Relaxed structures: TaNb7As3P5

One point defect at a time was put into TaNb7As3P5: P vacancy (site 1 of 3); As vacancy (next to 6 Nb); Nb vacancy (site 1 of 4). The perfect cell has 32 atoms. Its lattice was held, and the atoms relaxed.

TaNb7As3P5 (C2), relaxed in r2SCAN:
{"group": "C2", "cell": {"a": 10.675, "b": 11.568, "c": 4.785, "beta": 116.39}, "sites": [["As", "2b", 0, 0.8323, 0.5], ["As", "4c", 0.124, 0.083, 0.8707], ["Nb", "2b", 0, 0.2555, 0.5], ["Nb", "4c", 0.1219, 0.4994, 0.8712], ["Nb", "4c", 0.1309, 0.9985, 0.3754], ["Nb", "4c", 0.2477, 0.2507, 0.2542], ["P", "2a", 0, 0.3338, 0], ["P", "4c", 0.1247, 0.5828, 0.3743], ["P", "4c", 0.2489, 0.832, 0.2437], ["Ta", "2a", 0, 0.7466, 0]]}

TaNb7As3P5 (C2), relaxed in PBEsol:
{"group": "C2", "cell": {"a": 10.621, "b": 11.403, "c": 4.759, "beta": 116.42}, "sites": [["As", "2b", 0, 0.8322, 0.5], ["As", "4c", 0.1239, 0.0826, 0.8702], ["Nb", "2b", 0, 0.2559, 0.5], ["Nb", "4c", 0.1221, 0.4997, 0.8714], ["Nb", "4c", 0.1308, 0.9988, 0.375], ["Nb", "4c", 0.2476, 0.251, 0.2546], ["P", "2a", 0, 0.3335, 0], ["P", "4c", 0.1248, 0.5823, 0.3748], ["P", "4c", 0.2492, 0.8317, 0.2431], ["Ta", "2a", 0, 0.747, 0]]}

TaNb7As3P5 (C2), relaxed in r2SCAN+SOC:
{"group": "C2", "cell": {"a": 10.677, "b": 11.566, "c": 4.785, "beta": 116.41}, "sites": [["As", "2b", 0, 0.8323, 0.5], ["As", "4c", 0.124, 0.0829, 0.8707], ["Nb", "2b", 0, 0.2556, 0.5], ["Nb", "4c", 0.1219, 0.4994, 0.8712], ["Nb", "4c", 0.1309, 0.9985, 0.3754], ["Nb", "4c", 0.2477, 0.2507, 0.2542], ["P", "2a", 0, 0.3338, 0], ["P", "4c", 0.1247, 0.5828, 0.3743], ["P", "4c", 0.2489, 0.832, 0.2437], ["Ta", "2a", 0, 0.7466, 0]]}

A neutral P vacancy (site 1 of 3) in TaNb7As3P5 (C2), 32-atom cell, relaxed in r2SCAN:
31
Lattice="5.3556 -5.7838 -0.0084 5.3556 5.7838 -0.0084 -4.2979 0 8.5501" pbc="T T T"
Ta 5.351 -2.861 -0.008
P 5.366 1.907 0.033
P 3.731 -0.971 0.523
Nb 9.069 0.014 0.474
Nb 7.503 2.884 0.982
P 2.107 1.946 1.092
Nb 5.844 -0.038 1.542
As 0.517 -0.999 1.629
Nb 4.246 2.815 2.128
As 4.227 -3.83 2.155
As 8.015 -0.921 2.65
Nb 2.701 0.01 2.675
Nb 1.069 2.889 3.243
P 4.844 -0.921 3.71
Nb -0.5 0.027 3.783
Ta 3.276 -2.819 4.318
P 3.245 1.928 4.259
Nb 6.899 0.044 4.742
P 1.598 -0.986 4.786
Nb 5.33 2.89 5.323
P -0.007 1.945 5.36
As -1.635 -0.956 5.876
Nb 3.712 0.004 5.854
As 2.131 -3.837 6.383
Nb 2.141 2.818 6.411
As 5.904 -0.967 6.91
Nb 0.558 0.007 6.957
P 4.299 1.944 7.448
Nb -1.074 2.877 7.52
P 2.664 -0.971 7.999
Nb -2.663 0.02 8.056

A neutral P vacancy (site 1 of 3) in TaNb7As3P5 (C2), 32-atom cell, relaxed in PBEsol:
31
Lattice="5.3254 -5.7013 -0.0071 5.3254 5.7013 -0.0071 -4.2717 0 8.5061" pbc="T T T"
Ta 5.324 -2.823 -0.007
P 5.333 1.884 0.026
P 3.709 -0.955 0.528
Nb 9.023 0.01 0.469
Nb 7.456 2.831 0.99
P 2.103 1.922 1.092
Nb 5.815 -0.034 1.54
As 0.514 -0.98 1.619
As 4.214 -3.776 2.141
Nb 4.239 2.763 2.127
As 7.978 -0.912 2.634
Nb 2.683 0.004 2.664
Nb 1.064 2.843 3.229
P 4.813 -0.906 3.692
Nb -0.495 0.022 3.764
P 3.216 1.903 4.243
Ta 3.244 -2.788 4.288
Nb 6.863 0.051 4.707
P 1.588 -0.963 4.769
P -0.012 1.922 5.337
Nb 5.305 2.843 5.289
As -1.63 -0.939 5.843
Nb 3.692 0.002 5.829
As 2.122 -3.78 6.356
Nb 2.127 2.776 6.382
As 5.875 -0.942 6.868
Nb 0.551 0.002 6.922
P 4.275 1.923 7.409
Nb -1.064 2.836 7.483
P 2.653 -0.947 7.96
Nb -2.644 0.016 8.018

A neutral P vacancy (site 1 of 3) in TaNb7As3P5 (C2), 32-atom cell, relaxed in r2SCAN+SOC:
31
Lattice="5.3545 -5.783 -0.0076 5.3545 5.783 -0.0076 -4.2958 0 8.5512" pbc="T T T"
Ta 5.349 -2.86 -0.007
P 5.364 1.908 0.033
P 3.731 -0.97 0.524
Nb 9.067 0.015 0.475
Nb 7.501 2.884 0.982
P 2.105 1.946 1.092
Nb 5.843 -0.034 1.545
As 0.518 -0.998 1.629
Nb 4.244 2.816 2.127
As 4.226 -3.829 2.156
As 8.014 -0.921 2.652
Nb 2.7 0.01 2.676
Nb 1.069 2.888 3.243
P 4.844 -0.92 3.712
Nb -0.5 0.026 3.784
Ta 3.277 -2.818 4.319
P 3.244 1.928 4.259
Nb 6.9 0.04 4.747
P 1.599 -0.987 4.787
Nb 5.329 2.888 5.322
P -0.006 1.944 5.361
As -1.632 -0.956 5.878
Nb 3.712 0.004 5.855
As 2.131 -3.837 6.383
Nb 2.141 2.818 6.412
As 5.903 -0.967 6.914
Nb 0.56 0.007 6.959
P 4.299 1.944 7.449
Nb -1.072 2.876 7.521
P 2.664 -0.971 8.002
Nb -2.661 0.02 8.057

A neutral As vacancy (next to 6 Nb) in TaNb7As3P5 (C2), 32-atom cell, relaxed in r2SCAN:
31
Lattice="5.3556 -5.7838 -0.0084 5.3556 5.7838 -0.0084 -4.2979 0 8.5501" pbc="T T T"
Ta 5.354 -2.858 -0.009
P 5.345 1.919 0.003
P 3.751 -0.953 0.527
Nb 9.039 0.005 0.482
Nb 7.484 2.896 1.023
P 2.122 1.981 1.113
As 0.473 -0.965 1.629
Nb 5.852 0.005 1.575
As 4.273 -3.875 2.137
Nb 4.287 2.807 2.133
Nb 2.699 0.011 2.675
P 6.465 1.915 3.166
Nb 1.087 2.908 3.234
P 4.833 -0.957 3.711
Nb -0.49 0.019 3.809
P 3.203 1.96 4.238
Ta 3.219 -2.843 4.265
Nb 6.923 0.001 4.717
P 1.606 -0.953 4.808
P -0.009 1.945 5.34
Nb 5.343 2.873 5.292
As -1.647 -0.962 5.849
Nb 3.711 0.009 5.854
As 2.137 -3.861 6.392
Nb 2.134 2.829 6.402
As 5.896 -0.944 6.922
Nb 0.551 0.012 6.95
P 4.292 1.934 7.464
Nb -1.078 2.889 7.524
P 2.663 -0.96 8.042
Nb -2.651 0.012 8.072

A neutral As vacancy (next to 6 Nb) in TaNb7As3P5 (C2), 32-atom cell, relaxed in PBEsol:
31
Lattice="5.3254 -5.7013 -0.0071 5.3254 5.7013 -0.0071 -4.2717 0 8.5061" pbc="T T T"
P 5.313 1.894 0.01
P 3.734 -0.934 0.531
Nb 8.984 -0.006 0.493
Nb 7.444 2.853 1.019
P 2.112 1.959 1.108
As 0.478 -0.944 1.621
Nb 5.833 -0.003 1.573
As 4.254 -3.815 2.126
Nb 4.257 2.778 2.128
Nb 2.684 0.009 2.662
P 6.422 1.898 3.148
Nb 1.084 2.87 3.219
P 4.803 -0.937 3.692
Nb -0.501 0.011 3.784
Ta 3.2 -2.806 4.243
P 3.185 1.936 4.222
Nb 6.893 -0.009 4.681
P 1.591 -0.933 4.782
P -0.009 1.919 5.314
Nb 5.316 2.825 5.269
As -1.635 -0.948 5.832
Nb 3.692 0.006 5.823
As 2.128 -3.81 6.357
Nb 2.12 2.783 6.375
As 5.867 -0.923 6.887
Nb 0.548 0.008 6.914
P 4.267 1.903 7.427
Nb -1.067 2.843 7.482
P 2.649 -0.943 7.988
Nb -2.632 0.012 8.035
Ta 1.05 -2.825 8.493

A neutral As vacancy (next to 6 Nb) in TaNb7As3P5 (C2), 32-atom cell, relaxed in r2SCAN+SOC:
31
Lattice="5.3545 -5.783 -0.0076 5.3545 5.783 -0.0076 -4.2958 0 8.5512" pbc="T T T"
Ta 5.353 -2.858 -0.008
P 5.343 1.918 0.003
P 3.75 -0.954 0.528
Nb 9.037 0.004 0.484
Nb 7.482 2.895 1.024
P 2.123 1.981 1.114
As 0.474 -0.964 1.629
Nb 5.85 0.006 1.577
As 4.272 -3.875 2.138
Nb 4.287 2.808 2.134
Nb 2.699 0.011 2.676
P 6.464 1.916 3.167
Nb 1.086 2.909 3.235
P 4.831 -0.956 3.712
Nb -0.488 0.019 3.809
P 3.202 1.96 4.239
Ta 3.22 -2.843 4.266
Nb 6.921 0 4.718
P 1.607 -0.954 4.809
P -0.008 1.944 5.341
Nb 5.342 2.873 5.294
As -1.646 -0.962 5.85
Nb 3.711 0.009 5.855
As 2.137 -3.86 6.394
Nb 2.134 2.828 6.404
As 5.896 -0.943 6.924
Nb 0.552 0.011 6.951
P 4.293 1.933 7.466
Nb -1.077 2.888 7.525
P 2.663 -0.961 8.043
Nb -2.649 0.013 8.073

A neutral Nb vacancy (site 1 of 4) in TaNb7As3P5 (C2), 32-atom cell, relaxed in r2SCAN:
31
Lattice="5.3556 -5.7838 -0.0084 5.3556 5.7838 -0.0084 -4.2979 0 8.5501" pbc="T T T"
P 5.357 1.904 -0.006
P 3.775 -0.966 0.519
Nb 9.063 0.027 0.518
P 2.133 1.962 1.027
Nb 7.509 2.87 1.024
As 0.531 -0.957 1.643
Nb 5.859 0.02 1.593
As 4.386 -3.767 2.141
Nb 4.287 2.822 2.128
As 8.027 -1.055 2.649
Nb 2.758 0.046 2.672
P 6.452 1.94 3.168
P 4.754 -0.986 3.75
Nb -0.577 0.044 3.779
Ta 3.201 -2.848 4.26
P 3.206 1.956 4.288
Nb 6.902 0.024 4.723
P 1.586 -0.947 4.766
Nb 5.343 2.875 5.289
P -0.032 1.955 5.395
Nb 3.696 0.022 5.832
As -1.663 -0.971 5.886
As 2.141 -3.864 6.396
Nb 2.127 2.809 6.425
As 5.898 -0.948 6.908
Nb 0.553 0.009 6.936
P 4.292 1.909 7.456
Nb -1.071 2.881 7.511
P 2.649 -0.951 8.034
Nb -2.657 0.017 8.072
Ta 1.058 -2.868 8.507

A neutral Nb vacancy (site 1 of 4) in TaNb7As3P5 (C2), 32-atom cell, relaxed in PBEsol:
31
Lattice="5.3254 -5.7013 -0.0071 5.3254 5.7013 -0.0071 -4.2717 0 8.5061" pbc="T T T"
P 5.331 1.88 -0.006
P 3.748 -0.94 0.514
Nb 9.014 0.024 0.524
P 2.116 1.949 1.048
Nb 7.477 2.825 1.023
As 0.53 -0.945 1.639
Nb 5.83 0.008 1.585
As 4.392 -3.698 2.146
Nb 4.272 2.773 2.114
As 7.97 -1.064 2.641
Nb 2.738 0.036 2.657
P 6.416 1.909 3.15
P 4.743 -0.984 3.726
Nb -0.574 0.035 3.761
Ta 3.176 -2.815 4.24
P 3.163 1.941 4.251
P 1.572 -0.931 4.74
Nb 6.862 0.011 4.703
P -0.025 1.942 5.349
Nb 5.305 2.828 5.26
Nb 3.677 0.017 5.801
As -1.649 -0.948 5.864
As 2.129 -3.809 6.363
Nb 2.117 2.773 6.395
As 5.863 -0.926 6.884
Nb 0.552 0.011 6.896
P 4.268 1.886 7.415
Nb -1.064 2.836 7.476
P 2.644 -0.927 7.985
Nb -2.643 0.02 8.039
Ta 1.052 -2.824 8.461

A neutral Nb vacancy (site 1 of 4) in TaNb7As3P5 (C2), 32-atom cell, relaxed in r2SCAN+SOC:
31
Lattice="5.3545 -5.783 -0.0076 5.3545 5.783 -0.0076 -4.2958 0 8.5512" pbc="T T T"
P 5.357 1.904 -0.005
P 3.774 -0.966 0.52
Nb 9.06 0.026 0.519
P 2.133 1.961 1.028
Nb 7.506 2.87 1.024
As 0.531 -0.956 1.643
Nb 5.857 0.02 1.593
As 4.383 -3.767 2.142
Nb 4.286 2.821 2.129
As 8.025 -1.054 2.652
Nb 2.757 0.046 2.673
P 6.451 1.941 3.17
P 4.755 -0.986 3.751
Nb -0.575 0.045 3.781
Ta 3.201 -2.848 4.26
P 3.208 1.955 4.289
Nb 6.902 0.024 4.726
P 1.587 -0.946 4.768
Nb 5.343 2.874 5.292
P -0.031 1.955 5.394
Nb 3.696 0.021 5.834
As -1.662 -0.971 5.886
As 2.142 -3.862 6.398
Nb 2.127 2.808 6.426
As 5.898 -0.948 6.911
Nb 0.553 0.009 6.937
P 4.292 1.91 7.458
Nb -1.069 2.879 7.512
P 2.649 -0.951 8.036
Nb -2.655 0.017 8.073
Ta 1.059 -2.868 8.511
